Trigonal W2NbS2Se2Te2 from first principles

This crystal was built from W2MoS2Se2Te2 (P3m1) by replacing Mo by Nb.

VASP relaxed the cell in r2SCAN+D3(BJ), with PBE PAW potentials (S, Se, Nb_sv, Te, W_sv), a 450 eV cutoff, Gaussian smearing of 0.1 eV. That geometry also served for the hybrid HSE06+D3(BJ) (VASP).

Computing times, on virtual CPUs of a shared Intel Xeon server
Method | k-points | One run
r2SCAN+D3(BJ) (VASP) | 11×11×2 | not given
r2SCAN+D3(BJ) (GPAW) | 11×11×2 | 2.2 min on 8 CPUs
HLE17 (VASP) | 11×11×2 | not given
HSE06+D3(BJ) (VASP) | 10×10×2 | not given
One run is the wall time to compute the 9-atom cell from scratch, at fixed geometry with those k-points, plus any analysis of its bands, orbitals and charges, which differs between methods. HSE06+D3(BJ) (VASP) takes its exact exchange from every second k-point along each axis.

A machine-learned potential finds that this structure, once disturbed, distorts and gains at least 10 meV per atom. The formation energy's elemental references include the S8 molecule. HSE06+D3(BJ) tends to make a metal's bands too wide and its moments too large, so a GGA is often nearer to measurement. The density of states is a broadened average over interpolated bands, and can be 20% or more from the value at the Fermi level itself.

The crystal is trigonal (P3m1). Its primitive cell in fractional coordinates:
a, b, c = 3.31, 3.31, 20.768 Å; α, β, γ = 90°, 90°, 120°
S 0.3333 0.6667 0.0767
S 0.3333 0.6667 0.9307
Se 0 0 0.2275
Se 0 0 0.3876
Nb 0 0 0.6474
Te 0.3333 0.6667 0.5497
Te 0.3333 0.6667 0.7451
W 0 0 0.0037
W 0.3333 0.6667 0.3075

Property | r2SCAN+D3(BJ) | HSE06+D3(BJ)
Formation energy (eV/atom) | −0.600 | n/a
Volume per atom (Å³) | 21.89 | n/a
Density of states at E_F (states/eV per atom) | 0.51 | 0.32

It has no band gap in r2SCAN+D3(BJ), and the states at the Fermi level are mainly Nb d and Te p. It has none in HSE06+D3(BJ) either.